Relaxed structures: ZnO

The amount of Pb in ZnO was varied, by putting it in place of one Zn atom in cells of 54, 32 and 16 atoms. In each cell the atoms and the lattice relaxed.

ZnO (F-43m), relaxed in HSE06 (our DFT code):
{"group": "F-43m", "cell": {"a": 4.57}, "sites": [["O", "4c", 0.25, 0.25, 0.25], ["Zn", "4a", 0, 0, 0]]}

ZnO (F-43m), relaxed in r2SCAN+rVV10+SOC (our DFT code):
{"group": "F-43m", "cell": {"a": 4.539}, "sites": [["O", "4c", 0.25, 0.25, 0.25], ["Zn", "4a", 0, 0, 0]]}

ZnO (F-43m), relaxed in LDA (CP2K):
{"group": "F-43m", "cell": {"a": 4.514}, "sites": [["O", "4c", 0.25, 0.25, 0.25], ["Zn", "4a", 0, 0, 0]]}

Pb substituting for Zn in ZnO (F-43m), 3.7% Pb, relaxed in HSE06 (our DFT code):
{"group": "F-43m", "cell": {"a": 13.813}, "sites": [["O", "4d", 0.25, 0.25, 0.75], ["O", "16e", 0.0834, 0.0834, 0.4166], ["O", "16e", 0.0952, 0.0952, 0.0952], ["O", "24g", 0.0842, 0.25, 0.25], ["O", "48h", 0.0835, 0.0835, 0.7499], ["Pb", "4a", 0, 0, 0], ["Zn", "16e", 0.1667, 0.1667, 0.6667], ["Zn", "16e", 0.1671, 0.1671, 0.3329], ["Zn", "24f", 0, 0, 0.3335], ["Zn", "48h", 0.0005, 0.1697, 0.8303]]}

Pb substituting for Zn in ZnO (F-43m), 3.7% Pb, relaxed in PBEsol (our DFT code):
{"group": "F-43m", "cell": {"a": 13.745}, "sites": [["O", "4d", 0.25, 0.25, 0.75], ["O", "16e", 0.0834, 0.0834, 0.4166], ["O", "16e", 0.0953, 0.0953, 0.0953], ["O", "24g", 0.0843, 0.25, 0.25], ["O", "48h", 0.0835, 0.0835, 0.7498], ["Pb", "4a", 0, 0, 0], ["Zn", "16e", 0.1667, 0.1667, 0.6667], ["Zn", "16e", 0.167, 0.167, 0.333], ["Zn", "24f", 0, 0, 0.3336], ["Zn", "48h", 0.0009, 0.1698, 0.8302]]}

Pb substituting for Zn in ZnO (F-43m), 3.7% Pb, relaxed in r2SCAN (our DFT code):
{"group": "F-43m", "cell": {"a": 13.76}, "sites": [["O", "4d", 0.25, 0.25, 0.75], ["O", "16e", 0.0834, 0.0834, 0.4166], ["O", "16e", 0.0957, 0.0957, 0.0957], ["O", "24g", 0.0843, 0.25, 0.25], ["O", "48h", 0.0835, 0.0835, 0.7498], ["Pb", "4a", 0, 0, 0], ["Zn", "16e", 0.1667, 0.1667, 0.6667], ["Zn", "16e", 0.1671, 0.1671, 0.3329], ["Zn", "24f", 0, 0, 0.3335], ["Zn", "48h", 0.0007, 0.1698, 0.8302]]}

Pb substituting for Zn in ZnO (F-43m), 3.7% Pb, relaxed in r2SCAN+rVV10+SOC (our DFT code):
{"group": "F-43m", "cell": {"a": 13.716}, "sites": [["O", "4d", 0.25, 0.25, 0.75], ["O", "16e", 0.0834, 0.0834, 0.4166], ["O", "16e", 0.0957, 0.0957, 0.0957], ["O", "24g", 0.0843, 0.25, 0.25], ["O", "48h", 0.0835, 0.0835, 0.7498], ["Pb", "4a", 0, 0, 0], ["Zn", "16e", 0.1667, 0.1667, 0.6667], ["Zn", "16e", 0.1671, 0.1671, 0.3329], ["Zn", "24f", 0, 0, 0.3336], ["Zn", "48h", 0.0009, 0.1698, 0.8302]]}

Pb substituting for Zn in ZnO (F-43m), 3.7% Pb, relaxed in LDA (CP2K):
{"group": "F-43m", "cell": {"a": 13.639}, "sites": [["O", "4d", 0.25, 0.25, 0.75], ["O", "16e", 0.0834, 0.0834, 0.4166], ["O", "16e", 0.095, 0.095, 0.095], ["O", "24g", 0.0843, 0.25, 0.25], ["O", "48h", 0.0835, 0.0835, 0.7497], ["Pb", "4a", 0, 0, 0], ["Zn", "16e", 0.1667, 0.1667, 0.6667], ["Zn", "16e", 0.167, 0.167, 0.333], ["Zn", "24f", 0, 0, 0.3336], ["Zn", "48h", 0.001, 0.1697, 0.8303]]}

Pb substituting for Zn in ZnO (F-43m), 6.25% Pb, relaxed in HSE06 (our DFT code):
{"group": "I-43m", "cell": {"a": 9.25}, "sites": [["O", "8c", 0.1441, 0.1441, 0.1441], ["O", "24g", 0.1222, 0.1222, 0.6264], ["Pb", "2a", 0, 0, 0], ["Zn", "6b", 0, 0, 0.5], ["Zn", "24g", 0.0004, 0.2552, 0.7448]]}

Pb substituting for Zn in ZnO (F-43m), 6.25% Pb, relaxed in PBEsol (our DFT code):
{"group": "I-43m", "cell": {"a": 9.204}, "sites": [["O", "8c", 0.1445, 0.1445, 0.1445], ["O", "24g", 0.1223, 0.1223, 0.6263], ["Pb", "2a", 0, 0, 0], ["Zn", "6b", 0, 0, 0.5], ["Zn", "24g", 0.0011, 0.2553, 0.7447]]}

Pb substituting for Zn in ZnO (F-43m), 6.25% Pb, relaxed in r2SCAN (our DFT code):
{"group": "I-43m", "cell": {"a": 9.215}, "sites": [["O", "8c", 0.1451, 0.1451, 0.1451], ["O", "24g", 0.1221, 0.1221, 0.6265], ["Pb", "2a", 0, 0, 0], ["Zn", "6b", 0, 0, 0.5], ["Zn", "24g", 0.0008, 0.2554, 0.7446]]}

Pb substituting for Zn in ZnO (F-43m), 6.25% Pb, relaxed in r2SCAN+rVV10+SOC (our DFT code):
{"group": "I-43m", "cell": {"a": 9.184}, "sites": [["O", "8c", 0.1451, 0.1451, 0.1451], ["O", "24g", 0.1221, 0.1221, 0.6264], ["Pb", "2a", 0, 0, 0], ["Zn", "6b", 0, 0, 0.5], ["Zn", "24g", 0.0011, 0.2554, 0.7446]]}

Pb substituting for Zn in ZnO (F-43m), 6.25% Pb, relaxed in LDA (CP2K):
{"group": "I-43m", "cell": {"a": 9.132}, "sites": [["O", "8c", 0.1441, 0.1441, 0.1441], ["O", "24g", 0.1223, 0.1223, 0.6263], ["Pb", "2a", 0, 0, 0], ["Zn", "6b", 0, 0, 0.5], ["Zn", "24g", 0.0012, 0.2552, 0.7448]]}

Pb substituting for Zn in ZnO (F-43m), 12.5% Pb, relaxed in HSE06 (our DFT code):
{"group": "F-43m", "cell": {"a": 9.385}, "sites": [["O", "16e", 0.1252, 0.1252, 0.6252], ["O", "16e", 0.1384, 0.1384, 0.1384], ["Pb", "4a", 0, 0, 0], ["Zn", "4b", 0, 0, 0.5], ["Zn", "24g", 0.0004, 0.25, 0.75]]}

Pb substituting for Zn in ZnO (F-43m), 12.5% Pb, relaxed in PBEsol (our DFT code):
{"group": "F-43m", "cell": {"a": 9.334}, "sites": [["O", "16e", 0.1251, 0.1251, 0.6251], ["O", "16e", 0.1389, 0.1389, 0.1389], ["Pb", "4a", 0, 0, 0], ["Zn", "4b", 0, 0, 0.5], ["Zn", "24g", 0.0013, 0.25, 0.75]]}

Pb substituting for Zn in ZnO (F-43m), 12.5% Pb, relaxed in r2SCAN (our DFT code):
{"group": "F-43m", "cell": {"a": 9.349}, "sites": [["O", "16e", 0.1251, 0.1251, 0.6251], ["O", "16e", 0.1391, 0.1391, 0.1391], ["Pb", "4a", 0, 0, 0], ["Zn", "4b", 0, 0, 0.5], ["Zn", "24g", 0.0008, 0.25, 0.75]]}

Pb substituting for Zn in ZnO (F-43m), 12.5% Pb, relaxed in WC (GPAW):
{"group": "F-43m", "cell": {"a": 9.331}, "sites": [["O", "16e", 0.1251, 0.1251, 0.6251], ["O", "16e", 0.1387, 0.1387, 0.1387], ["Pb", "4a", 0, 0, 0], ["Zn", "4b", 0, 0, 0.5], ["Zn", "24g", 0.0014, 0.25, 0.75]]}

Pb substituting for Zn in ZnO (F-43m), 12.5% Pb, relaxed in r2SCAN+rVV10+SOC (our DFT code):
{"group": "F-43m", "cell": {"a": 9.315}, "sites": [["O", "16e", 0.1251, 0.1251, 0.6251], ["O", "16e", 0.1392, 0.1392, 0.1392], ["Pb", "4a", 0, 0, 0], ["Zn", "4b", 0, 0, 0.5], ["Zn", "24g", 0.0012, 0.25, 0.75]]}

Pb substituting for Zn in ZnO (F-43m), 12.5% Pb, relaxed in LDA (CP2K):
{"group": "F-43m", "cell": {"a": 9.257}, "sites": [["O", "16e", 0.1251, 0.1251, 0.6251], ["O", "16e", 0.1386, 0.1386, 0.1386], ["Pb", "4a", 0, 0, 0], ["Zn", "4b", 0, 0, 0.5], ["Zn", "24g", 0.0015, 0.25, 0.75]]}
